Relaxed structures: Bi2S3

In Bi2S3, a fraction x of the S atoms was replaced by Te. Every composition used one cell of 20 atoms with 12 of these sites, and the atoms and the lattice relaxed.

Bi2S3 (Pnma), relaxed in rVV10 (our DFT code):
{"group": "Pnma", "cell": {"a": 11.429, "b": 4.058, "c": 11.213}, "sites": [["Bi", "4c", 0.0096, 0.25, 0.1737], ["Bi", "4c", 0.1623, 0.75, 0.4661], ["S", "4c", 0.0507, 0.25, 0.63], ["S", "4c", 0.1216, 0.75, 0.0571], ["S", "4c", 0.2167, 0.25, 0.3058]]}

Bi2S3 (Pnma), relaxed in vdW-DF2 (VASP):
{"group": "Pnma", "cell": {"a": 12.009, "b": 4.146, "c": 11.572}, "sites": [["Bi", "4c", 0.0198, 0.25, 0.172], ["Bi", "4c", 0.1535, 0.75, 0.4638], ["S", "4c", 0.0497, 0.25, 0.6295], ["S", "4c", 0.1206, 0.75, 0.056], ["S", "4c", 0.2109, 0.25, 0.309]]}

Bi2S3 (Pnma), relaxed in HSE06+D3(BJ) (our DFT code):
{"group": "Pnma", "cell": {"a": 11.025, "b": 3.933, "c": 10.891}, "sites": [["Bi", "4c", 0.0091, 0.25, 0.1759], ["Bi", "4c", 0.1658, 0.75, 0.4687], ["S", "4c", 0.0497, 0.25, 0.6283], ["S", "4c", 0.1221, 0.75, 0.0581], ["S", "4c", 0.2175, 0.25, 0.3053]]}

Bi2S3 (Pnma), relaxed in LDA (CP2K):
{"group": "Pnma", "cell": {"a": 11.128, "b": 3.958, "c": 10.882}, "sites": [["Bi", "4c", 0.0067, 0.25, 0.1739], ["Bi", "4c", 0.1641, 0.75, 0.4671], ["S", "4c", 0.0512, 0.25, 0.6304], ["S", "4c", 0.1238, 0.75, 0.0569], ["S", "4c", 0.2182, 0.25, 0.304]]}

Bi8Te3S9 (Pm), unstable to distortion according to a learned potential, relaxed in rVV10 (our DFT code):
{"group": "Pm", "cell": {"a": 11.423, "b": 4.159, "c": 12.078, "beta": 90.49}, "sites": [["Bi", "1a", 0.0226, 0, 0.349], ["Bi", "1a", 0.4726, 0, 0.8447], ["Bi", "1a", 0.68, 0, 0.5266], ["Bi", "1a", 0.8286, 0, 0.0008], ["Bi", "1b", 0.1594, 0.5, 0.9907], ["Bi", "1b", 0.3459, 0.5, 0.4952], ["Bi", "1b", 0.5221, 0.5, 0.1499], ["Bi", "1b", 0.9718, 0.5, 0.654], ["S", "1a", 0.0502, 0, 0.8826], ["S", "1a", 0.1251, 0, 0.546], ["S", "1a", 0.3639, 0, 0.0384], ["S", "1a", 0.4526, 0, 0.3919], ["S", "1a", 0.8171, 0, 0.7148], ["S", "1b", 0.5635, 0.5, 0.6265], ["S", "1b", 0.6268, 0.5, 0.9549], ["S", "1b", 0.8649, 0.5, 0.4589], ["S", "1b", 0.9385, 0.5, 0.1085], ["Te", "1a", 0.7009, 0, 0.228], ["Te", "1b", 0.2002, 0.5, 0.2722], ["Te", "1b", 0.2932, 0.5, 0.7663]]}

Bi8Te3S9 (Pm), unstable to distortion according to a learned potential, relaxed in vdW-DF2 (VASP):
{"group": "Pm", "cell": {"a": 11.768, "b": 4.259, "c": 12.747, "beta": 90.45}, "sites": [["Bi", "1a", 0.0269, 0, 0.3572], ["Bi", "1a", 0.4701, 0, 0.851], ["Bi", "1a", 0.6785, 0, 0.5346], ["Bi", "1a", 0.8311, 0, 0.0121], ["Bi", "1b", 0.1592, 0.5, 0.9797], ["Bi", "1b", 0.3459, 0.5, 0.4889], ["Bi", "1b", 0.5255, 0.5, 0.1406], ["Bi", "1b", 0.9665, 0.5, 0.6456], ["S", "1a", 0.0482, 0, 0.8846], ["S", "1a", 0.1233, 0, 0.5459], ["S", "1a", 0.3643, 0, 0.0351], ["S", "1a", 0.4524, 0, 0.3963], ["S", "1a", 0.8187, 0, 0.7089], ["S", "1b", 0.5631, 0.5, 0.6245], ["S", "1b", 0.6285, 0.5, 0.956], ["S", "1b", 0.8632, 0.5, 0.4603], ["S", "1b", 0.9426, 0.5, 0.1069], ["Te", "1a", 0.6963, 0, 0.2244], ["Te", "1b", 0.1979, 0.5, 0.2785], ["Te", "1b", 0.2978, 0.5, 0.769]]}

Bi8Te3S9 (Pm), unstable to distortion according to a learned potential, relaxed in HSE06+D3(BJ) (our DFT code):
{"group": "Pm", "cell": {"a": 11.089, "b": 4.011, "c": 11.614, "beta": 90.52}, "sites": [["Bi", "1a", 0.0194, 0, 0.3447], ["Bi", "1a", 0.4764, 0, 0.8422], ["Bi", "1a", 0.6802, 0, 0.5245], ["Bi", "1a", 0.8277, 0, 0.0006], ["Bi", "1b", 0.1626, 0.5, 0.9906], ["Bi", "1b", 0.3414, 0.5, 0.4943], ["Bi", "1b", 0.5191, 0.5, 0.1563], ["Bi", "1b", 0.9744, 0.5, 0.6581], ["S", "1a", 0.0509, 0, 0.8812], ["S", "1a", 0.1249, 0, 0.5438], ["S", "1a", 0.3656, 0, 0.0381], ["S", "1a", 0.4508, 0, 0.3895], ["S", "1a", 0.8158, 0, 0.7157], ["S", "1b", 0.5632, 0.5, 0.6263], ["S", "1b", 0.6248, 0.5, 0.9583], ["S", "1b", 0.8674, 0.5, 0.4597], ["S", "1b", 0.939, 0.5, 0.1098], ["Te", "1a", 0.7024, 0, 0.2296], ["Te", "1b", 0.2008, 0.5, 0.2704], ["Te", "1b", 0.2932, 0.5, 0.7661]]}

Bi4Te3S3 (Pmn21), relaxed in rVV10 (our DFT code):
{"group": "Pmn2_1", "cell": {"a": 4.243, "b": 13.138, "c": 11.672}, "sites": [["Bi", "2a", 0, 0.2303, 0.3303], ["Bi", "2a", 0, 0.3783, 0.966], ["Bi", "2a", 0, 0.7223, 0.1634], ["Bi", "2a", 0, 0.9072, 0.5422], ["S", "2a", 0, 0.5651, 0.321], ["S", "2a", 0, 0.7204, 0.6286], ["S", "2a", 0, 0.8538, 0.9473], ["Te", "2a", 0, 0.0204, 0.2115], ["Te", "2a", 0, 0.1775, 0.85], ["Te", "2a", 0, 0.4001, 0.5399]]}

Bi4Te3S3 (Pmn21), relaxed in HSE06+D3(BJ) (our DFT code):
{"group": "Pmn2_1", "cell": {"a": 4.117, "b": 12.115, "c": 11.535}, "sites": [["Bi", "2a", 0, 0.2423, 0.3293], ["Bi", "2a", 0, 0.3867, 0.967], ["Bi", "2a", 0, 0.7281, 0.1714], ["Bi", "2a", 0, 0.9163, 0.54], ["S", "2a", 0, 0.5578, 0.3178], ["S", "2a", 0, 0.7171, 0.6206], ["S", "2a", 0, 0.8513, 0.9391], ["Te", "2a", 0, 0.0207, 0.2109], ["Te", "2a", 0, 0.1753, 0.8546], ["Te", "2a", 0, 0.4003, 0.5493]]}

Bi4Te3S3 (Pmn21), relaxed in LDA (CP2K):
{"group": "Pmn2_1", "cell": {"a": 4.127, "b": 13.007, "c": 11.26}, "sites": [["Bi", "2a", 0, 0.2238, 0.3277], ["Bi", "2a", 0, 0.3718, 0.9713], ["Bi", "2a", 0, 0.7226, 0.1613], ["Bi", "2a", 0, 0.9156, 0.5374], ["S", "2a", 0, 0.5692, 0.3252], ["S", "2a", 0, 0.7311, 0.6294], ["S", "2a", 0, 0.8597, 0.9502], ["Te", "2a", 0, 0.0167, 0.2125], ["Te", "2a", 0, 0.1763, 0.8498], ["Te", "2a", 0, 0.3981, 0.5352]]}

Bi8Te9S3 (Pm), relaxed in rVV10 (our DFT code):
{"group": "Pm", "cell": {"a": 12.081, "b": 4.334, "c": 13.217, "beta": 90.56}, "sites": [["Bi", "1a", 0.052, 0, 0.3591], ["Bi", "1a", 0.4459, 0, 0.8542], ["Bi", "1a", 0.6673, 0, 0.5265], ["Bi", "1a", 0.8423, 0, 0.0166], ["Bi", "1b", 0.1743, 0.5, 0.9646], ["Bi", "1b", 0.3267, 0.5, 0.4784], ["Bi", "1b", 0.5483, 0.5, 0.1444], ["Bi", "1b", 0.9433, 0.5, 0.6465], ["S", "1a", 0.804, 0, 0.6945], ["S", "1b", 0.1884, 0.5, 0.3095], ["S", "1b", 0.311, 0.5, 0.797], ["Te", "1a", 0.0408, 0, 0.853], ["Te", "1a", 0.1371, 0, 0.5724], ["Te", "1a", 0.3502, 0, 0.0641], ["Te", "1a", 0.4502, 0, 0.3643], ["Te", "1a", 0.7097, 0, 0.2187], ["Te", "1b", 0.5401, 0.5, 0.6384], ["Te", "1b", 0.6398, 0.5, 0.9346], ["Te", "1b", 0.8566, 0.5, 0.4332], ["Te", "1b", 0.9723, 0.5, 0.1298]]}

Bi8Te9S3 (Pm), relaxed in vdW-DF2 (VASP):
{"group": "Pm", "cell": {"a": 12.366, "b": 4.459, "c": 14.255, "beta": 91.02}, "sites": [["Bi", "1a", 0.0471, 0, 0.3731], ["Bi", "1a", 0.4466, 0, 0.8643], ["Bi", "1a", 0.661, 0, 0.539], ["Bi", "1a", 0.8518, 0, 0.0262], ["Bi", "1b", 0.1718, 0.5, 0.9539], ["Bi", "1b", 0.3299, 0.5, 0.4664], ["Bi", "1b", 0.5517, 0.5, 0.1319], ["Bi", "1b", 0.9436, 0.5, 0.636], ["S", "1a", 0.8085, 0, 0.6865], ["S", "1b", 0.1787, 0.5, 0.32], ["S", "1b", 0.3154, 0.5, 0.8055], ["Te", "1a", 0.0354, 0, 0.8552], ["Te", "1a", 0.1375, 0, 0.5711], ["Te", "1a", 0.3494, 0, 0.0582], ["Te", "1a", 0.4537, 0, 0.3655], ["Te", "1a", 0.7071, 0, 0.2092], ["Te", "1b", 0.5336, 0.5, 0.6373], ["Te", "1b", 0.6423, 0.5, 0.9365], ["Te", "1b", 0.8523, 0.5, 0.4375], ["Te", "1b", 0.9825, 0.5, 0.1265]]}

Bi8Te9S3 (Pm), relaxed in HSE06+D3(BJ) (our DFT code):
{"group": "Pm", "cell": {"a": 11.799, "b": 4.184, "c": 12.382, "beta": 90.21}, "sites": [["Bi", "1a", 0.0545, 0, 0.3482], ["Bi", "1a", 0.4461, 0, 0.8462], ["Bi", "1a", 0.6727, 0, 0.5198], ["Bi", "1a", 0.8365, 0, 0.0098], ["Bi", "1b", 0.1772, 0.5, 0.9715], ["Bi", "1b", 0.3236, 0.5, 0.4855], ["Bi", "1b", 0.5455, 0.5, 0.1542], ["Bi", "1b", 0.9433, 0.5, 0.6541], ["S", "1a", 0.8017, 0, 0.6993], ["S", "1b", 0.1942, 0.5, 0.3041], ["S", "1b", 0.3078, 0.5, 0.7927], ["Te", "1a", 0.0461, 0, 0.8545], ["Te", "1a", 0.1326, 0, 0.5711], ["Te", "1a", 0.3539, 0, 0.0659], ["Te", "1a", 0.4473, 0, 0.3662], ["Te", "1a", 0.7105, 0, 0.2226], ["Te", "1b", 0.5452, 0.5, 0.6372], ["Te", "1b", 0.6347, 0.5, 0.9351], ["Te", "1b", 0.8626, 0.5, 0.4321], ["Te", "1b", 0.964, 0.5, 0.1296]]}

Bi2Te3 (Pnma), relaxed in vdW-DF2 (VASP):
{"group": "Pnma", "cell": {"a": 14.493, "b": 4.555, "c": 12.699}, "sites": [["Bi", "4c", 0.0295, 0.25, 0.1613], ["Bi", "4c", 0.1316, 0.75, 0.453], ["Te", "4c", 0.0571, 0.25, 0.6462], ["Te", "4c", 0.1284, 0.75, 0.0381], ["Te", "4c", 0.2082, 0.25, 0.3045]]}

Bi2Te3 (Pnma), relaxed in HSE06+D3(BJ) (our DFT code):
{"group": "Pnma", "cell": {"a": 12.292, "b": 4.271, "c": 12.128}, "sites": [["Bi", "4c", 0.0048, 0.25, 0.1699], ["Bi", "4c", 0.157, 0.75, 0.4575], ["Te", "4c", 0.0604, 0.25, 0.6361], ["Te", "4c", 0.1295, 0.75, 0.0533], ["Te", "4c", 0.2215, 0.25, 0.2959]]}

Bi2Te3 (Pnma), relaxed in LDA (CP2K):
{"group": "Pnma", "cell": {"a": 12.784, "b": 4.317, "c": 12.135}, "sites": [["Bi", "4c", 0.0136, 0.25, 0.1682], ["Bi", "4c", 0.1478, 0.75, 0.457], ["Te", "4c", 0.0613, 0.25, 0.6401], ["Te", "4c", 0.1311, 0.75, 0.0484], ["Te", "4c", 0.2183, 0.25, 0.2985]]}
